Relaxed structures: ReB2

Hydrostatic pressure was applied to ReB2. The atoms and the lattice relaxed at each pressure.

ReB2 (P63/mmc), at 4 GPa, relaxed in PBEsol (our DFT code):
{"group": "P6_3/mmc", "cell": {"a": 2.88, "c": 7.429}, "sites": [["B", "4f", "1/3", "2/3", 0.5482], ["Re", "2c", "1/3", "2/3", 0.25]]}

ReB2 (P63/mmc), at 4 GPa, relaxed in PBE (Quantum ESPRESSO):
{"group": "P6_3/mmc", "cell": {"a": 2.898, "c": 7.468}, "sites": [["B", "4f", "1/3", "2/3", 0.5477], ["Re", "2c", "1/3", "2/3", 0.25]]}

ReB2 (P63/mmc), at 8 GPa, relaxed in PBEsol (our DFT code):
{"group": "P6_3/mmc", "cell": {"a": 2.868, "c": 7.41}, "sites": [["B", "4f", "1/3", "2/3", 0.5482], ["Re", "2c", "1/3", "2/3", 0.25]]}

ReB2 (P63/mmc), at 8 GPa, relaxed in PBE (Quantum ESPRESSO):
{"group": "P6_3/mmc", "cell": {"a": 2.886, "c": 7.449}, "sites": [["B", "4f", "1/3", "2/3", 0.5476], ["Re", "2c", "1/3", "2/3", 0.25]]}

ReB2 (P63/mmc), at 12 GPa, relaxed in PBEsol (our DFT code):
{"group": "P6_3/mmc", "cell": {"a": 2.857, "c": 7.392}, "sites": [["B", "4f", "1/3", "2/3", 0.5481], ["Re", "2c", "1/3", "2/3", 0.25]]}

ReB2 (P63/mmc), at 12 GPa, relaxed in PBE (Quantum ESPRESSO):
{"group": "P6_3/mmc", "cell": {"a": 2.874, "c": 7.43}, "sites": [["B", "4f", "1/3", "2/3", 0.5476], ["Re", "2c", "1/3", "2/3", 0.25]]}

ReB2 (P63/mmc), at 12 GPa, relaxed in r2SCAN (our DFT code):
{"group": "P6_3/mmc", "cell": {"a": 2.868, "c": 7.4}, "sites": [["B", "4f", "1/3", "2/3", 0.548], ["Re", "2c", "1/3", "2/3", 0.25]]}

ReB2 (P63/mmc), at 16 GPa, relaxed in PBEsol (our DFT code):
{"group": "P6_3/mmc", "cell": {"a": 2.846, "c": 7.375}, "sites": [["B", "4f", "1/3", "2/3", 0.5481], ["Re", "2c", "1/3", "2/3", 0.25]]}

ReB2 (P63/mmc), at 16 GPa, relaxed in PBE (Quantum ESPRESSO):
{"group": "P6_3/mmc", "cell": {"a": 2.863, "c": 7.411}, "sites": [["B", "4f", "1/3", "2/3", 0.5476], ["Re", "2c", "1/3", "2/3", 0.25]]}

ReB2 (P63/mmc), at 16 GPa, relaxed in r2SCAN (our DFT code):
{"group": "P6_3/mmc", "cell": {"a": 2.857, "c": 7.383}, "sites": [["B", "4f", "1/3", "2/3", 0.5479], ["Re", "2c", "1/3", "2/3", 0.25]]}
